Relaxed structures: WMoSSe2Te

In WMoSSe2Te, one Se atom in 12 (site 2 of 4) was replaced by As or Sb. All runs used one cell of 36 atoms, in which the atoms and the lattice relaxed.

WMoSSe2Te (P3m1), relaxed in rVV10:
{"group": "P3m1", "cell": {"a": 3.375, "c": 26.532}, "sites": [["Mo", "1a", 0, 0, 0.5196], ["Mo", "1c", "2/3", "1/3", 0.7571], ["S", "1a", 0, 0, 0.6996], ["S", "1a", 0, 0, 0.8147], ["Se", "1c", "2/3", "1/3", 0.0587], ["Se", "1c", "2/3", "1/3", 0.4563], ["Se", "1c", "2/3", "1/3", 0.583], ["Se", "1c", "2/3", "1/3", 0.9314], ["Te", "1a", 0, 0, 0.1852], ["Te", "1a", 0, 0, 0.3303], ["W", "1a", 0, 0, 0.995], ["W", "1c", "2/3", "1/3", 0.2577]]}

WMoSSe2Te (P3m1), relaxed in r2SCAN+D3(BJ)-ATM:
{"group": "P3m1", "cell": {"a": 3.326, "c": 26.601}, "sites": [["Mo", "1a", 0, 0, 0.519], ["Mo", "1c", "2/3", "1/3", 0.7571], ["S", "1a", 0, 0, 0.7005], ["S", "1a", 0, 0, 0.8138], ["Se", "1c", "2/3", "1/3", 0.0579], ["Se", "1c", "2/3", "1/3", 0.457], ["Se", "1c", "2/3", "1/3", 0.581], ["Se", "1c", "2/3", "1/3", 0.9334], ["Te", "1a", 0, 0, 0.1868], ["Te", "1a", 0, 0, 0.3288], ["W", "1a", 0, 0, 0.9957], ["W", "1c", "2/3", "1/3", 0.2578]]}

As substituting for Se (site 2 of 4) in WMoSSe2Te (P3m1), 1 in 12, relaxed in r2SCAN+D3(BJ):
{"group": "P31m", "cell": {"a": 5.759, "c": 26.035}, "sites": [["As", "1a", 0, 0, 0.4529], ["Mo", "1a", 0, 0, 0.7556], ["Mo", "2b", "1/3", "2/3", 0.7556], ["Mo", "3c", 0, 0.667, 0.5153], ["S", "3c", 0, 0.6667, 0.8135], ["S", "3c", 0, 0.6667, 0.6976], ["Se", "1a", 0, 0, 0.0603], ["Se", "1a", 0, 0, 0.5784], ["Se", "1a", 0, 0, 0.9333], ["Se", "2b", "1/3", "2/3", 0.0603], ["Se", "2b", "1/3", "2/3", 0.4529], ["Se", "2b", "1/3", "2/3", 0.5788], ["Se", "2b", "1/3", "2/3", 0.9333], ["Te", "3c", 0, 0.6665, 0.189], ["Te", "3c", 0, 0.6678, 0.3339], ["W", "1a", 0, 0, 0.2615], ["W", "2b", "1/3", "2/3", 0.2616], ["W", "3c", 0, 0.6667, 0.9968]]}

As substituting for Se (site 2 of 4) in WMoSSe2Te (P3m1), 1 in 12, relaxed in rVV10:
{"group": "P31m", "cell": {"a": 5.857, "c": 26.298}, "sites": [["As", "1a", 0, 0, 0.4538], ["Mo", "1a", 0, 0, 0.756], ["Mo", "2b", "1/3", "2/3", 0.756], ["Mo", "3c", 0, 0.667, 0.5168], ["S", "3c", 0, 0.6667, 0.8141], ["S", "3c", 0, 0.6667, 0.6979], ["Se", "1a", 0, 0, 0.06], ["Se", "1a", 0, 0, 0.5804], ["Se", "1a", 0, 0, 0.9317], ["Se", "2b", "1/3", "2/3", 0.06], ["Se", "2b", "1/3", "2/3", 0.4539], ["Se", "2b", "1/3", "2/3", 0.581], ["Se", "2b", "1/3", "2/3", 0.9317], ["Te", "3c", 0, 0.6666, 0.1874], ["Te", "3c", 0, 0.6676, 0.3336], ["W", "1a", 0, 0, 0.2606], ["W", "2b", "1/3", "2/3", 0.2606], ["W", "3c", 0, 0.6667, 0.9958]]}

As substituting for Se (site 2 of 4) in WMoSSe2Te (P3m1), 1 in 12, relaxed in r2SCAN+D3(BJ)-ATM:
{"group": "P31m", "cell": {"a": 5.771, "c": 26.274}, "sites": [["As", "1a", 0, 0, 0.4533], ["Mo", "1a", 0, 0, 0.7555], ["Mo", "2b", "1/3", "2/3", 0.7555], ["Mo", "3c", 0, 0.667, 0.515], ["S", "3c", 0, 0.6667, 0.8128], ["S", "3c", 0, 0.6667, 0.6981], ["Se", "1a", 0, 0, 0.0598], ["Se", "1a", 0, 0, 0.5775], ["Se", "1a", 0, 0, 0.9339], ["Se", "2b", "1/3", "2/3", 0.0598], ["Se", "2b", "1/3", "2/3", 0.4532], ["Se", "2b", "1/3", "2/3", 0.578], ["Se", "2b", "1/3", "2/3", 0.9339], ["Te", "3c", 0, 0.6665, 0.1901], ["Te", "3c", 0, 0.6677, 0.3336], ["W", "1a", 0, 0, 0.2619], ["W", "2b", "1/3", "2/3", 0.262], ["W", "3c", 0, 0.6667, 0.9969]]}

Sb substituting for Se (site 2 of 4) in WMoSSe2Te (P3m1), 1 in 12, spin-polarized, relaxed in r2SCAN+D3(BJ):
{"group": "P31m", "cell": {"a": 5.769, "c": 26.228}, "sites": [["Mo", "1a", 0, 0, 0.7568], ["Mo", "2b", "1/3", "2/3", 0.7568], ["Mo", "3c", 0, 0.6601, 0.5193], ["S", "3c", 0, 0.6666, 0.8142], ["S", "3c", 0, 0.6669, 0.6993], ["Sb", "1a", 0, 0, 0.4476], ["Se", "1a", 0, 0, 0.059], ["Se", "1a", 0, 0, 0.5798], ["Se", "1a", 0, 0, 0.933], ["Se", "2b", "1/3", "2/3", 0.059], ["Se", "2b", "1/3", "2/3", 0.4563], ["Se", "2b", "1/3", "2/3", 0.5829], ["Se", "2b", "1/3", "2/3", 0.933], ["Te", "3c", 0, 0.6659, 0.3304], ["Te", "3c", 0, 0.6673, 0.1867], ["W", "1a", 0, 0, 0.2589], ["W", "2b", "1/3", "2/3", 0.2584], ["W", "3c", 0, "2/3", 0.996]]}

Sb substituting for Se (site 2 of 4) in WMoSSe2Te (P3m1), 1 in 12, spin-polarized, relaxed in rVV10:
{"group": "P31m", "cell": {"a": 5.856, "c": 26.61}, "sites": [["Mo", "1a", 0, 0, 0.7576], ["Mo", "2b", "1/3", "2/3", 0.7575], ["Mo", "3c", 0, 0.6621, 0.5223], ["S", "3c", 0, 0.6666, 0.8149], ["S", "3c", 0, 0.6669, 0.7001], ["Sb", "1a", 0, 0, 0.4486], ["Se", "1a", 0, 0, 0.058], ["Se", "1a", 0, 0, 0.5832], ["Se", "1a", 0, 0, 0.9312], ["Se", "2b", "1/3", "2/3", 0.058], ["Se", "2b", "1/3", "2/3", 0.4587], ["Se", "2b", "1/3", "2/3", 0.5858], ["Se", "2b", "1/3", "2/3", 0.9312], ["Te", "3c", 0, 0.6652, 0.3289], ["Te", "3c", 0, 0.6674, 0.1842], ["W", "1a", 0, 0, 0.2569], ["W", "2b", "1/3", "2/3", 0.2563], ["W", "3c", 0, 0.6667, 0.9946]]}

Sb substituting for Se (site 2 of 4) in WMoSSe2Te (P3m1), 1 in 12, spin-polarized, relaxed in r2SCAN+D3(BJ)-ATM:
{"group": "P31m", "cell": {"a": 5.778, "c": 26.52}, "sites": [["Mo", "1a", 0, 0, 0.7568], ["Mo", "2b", "1/3", "2/3", 0.7568], ["Mo", "3c", 0, 0.6606, 0.5197], ["S", "3c", 0, 0.6666, 0.8136], ["S", "3c", 0, 0.6669, 0.7], ["Sb", "1a", 0, 0, 0.4483], ["Se", "1a", 0, 0, 0.0581], ["Se", "1a", 0, 0, 0.5795], ["Se", "1a", 0, 0, 0.9336], ["Se", "2b", "1/3", "2/3", 0.0582], ["Se", "2b", "1/3", "2/3", 0.4574], ["Se", "2b", "1/3", "2/3", 0.5825], ["Se", "2b", "1/3", "2/3", 0.9336], ["Te", "3c", 0, 0.6658, 0.3294], ["Te", "3c", 0, 0.6673, 0.1873], ["W", "1a", 0, 0, 0.2588], ["W", "2b", "1/3", "2/3", 0.2582], ["W", "3c", 0, 0.6667, 0.9959]]}
